Relaxed structures: InAlN2

In InAlN2, every In atom was replaced by Sc or Ga. Each began in the structure of InAlN2, and the atoms and the lattice relaxed within its symmetry.

InAlN2 (R3m), relaxed in LDA (VASP):
{"group": "R3m", "cell": {"a": 3.277, "c": 16.278}, "sites": [["Al", "3a", 0, 0, 0.9993], ["In", "3a", 0, 0, 0.4988], ["N", "3a", 0, 0, 0.3663], ["N", "3a", 0, 0, 0.8856]]}

ScAlN2 (R3m), relaxed in LDA (VASP):
{"group": "R3m", "cell": {"a": 3.225, "c": 16.092}, "sites": [["Al", "3a", 0, 0, 0.0009], ["N", "3a", 0, 0, 0.1179], ["N", "3a", 0, 0, 0.6311], ["Sc", "3a", 0, 0, 0.5]]}

GaAlN2 (R3m), relaxed in LDA (VASP):
{"group": "R3m", "cell": {"a": 3.116, "c": 15.256}, "sites": [["Al", "3a", 0, 0, 0.9997], ["Ga", "3a", 0, 0, 0.5002], ["N", "3a", 0, 0, 0.1227], ["N", "3a", 0, 0, 0.6274]]}

GaAlN2 (R3m), held on the lattice of InAlN2, relaxed in LDA (VASP):
{"group": "R3m", "cell": {"a": 3.277, "c": 16.278}, "sites": [["Al", "3a", 0, 0, 0.0001], ["Ga", "3a", 0, 0, 0.4999], ["N", "3a", 0, 0, 0.3726], ["N", "3a", 0, 0, 0.8774]]}
